Computed properties of Zr2TiTe6 (C2/m)

The starting structure is a calculated one from the Alexandria database (agm005755673).

Structure relaxed by rev-vdW-DF2 in the program VASP. Also run on that structure: the hybrid HSE06+D3(BJ) (VASP) and r2SCAN+D3(BJ) (GPAW).

Computing times, on virtual CPUs of a shared Intel Xeon server
Method | k-points | One run
rev-vdW-DF2 (VASP) | 8×8×4 | not given
r2SCAN+D3(BJ) (GPAW) | 8×8×4 | 11 min on 8 CPUs
TM (VASP) | 8×8×4 | not given
HSE06+D3(BJ) (VASP) | 8×8×4 | not given
One run is the wall time to compute the 9-atom cell from scratch, at fixed geometry with those k-points, plus any analysis of its bands, orbitals and charges, which differs between methods. HSE06+D3(BJ) (VASP) takes its exact exchange from every second k-point along each axis.

HSE06+D3(BJ) tends to make a metal's bands too wide and its moments too large, so a GGA is often nearer to measurement. The density of states is a broadened average over interpolated bands, and can be 20% or more from the value at the Fermi level itself.

The crystal is monoclinic, C2/m (No. 12), with a = 14.886 Å, b = 3.872 Å, c = 9.427 Å, β = 107.7°. Its sites are Ti 2a (0, 0, 0); Zr 4i (0.6658, 0, 0.331); Te 4i (0.0178, 0, 0.305), 4i (0.3137, 0, 0.352), 4i (0.6389, 0, 0.016).

Property | Method and value
Formation energy (eV/atom) | rev-vdW-DF2 gives −0.827
Volume per atom (Å³) | rev-vdW-DF2 gives 28.76
Density of states at E_F (states/eV per atom) | rev-vdW-DF2 gives 0.37, HSE06+D3(BJ) gives 0.21, r2SCAN+D3(BJ) gives 0.30

It has no band gap in rev-vdW-DF2, and the states at the Fermi level are mainly Ti d, Zr d and Te p. It has none in HSE06+D3(BJ) either.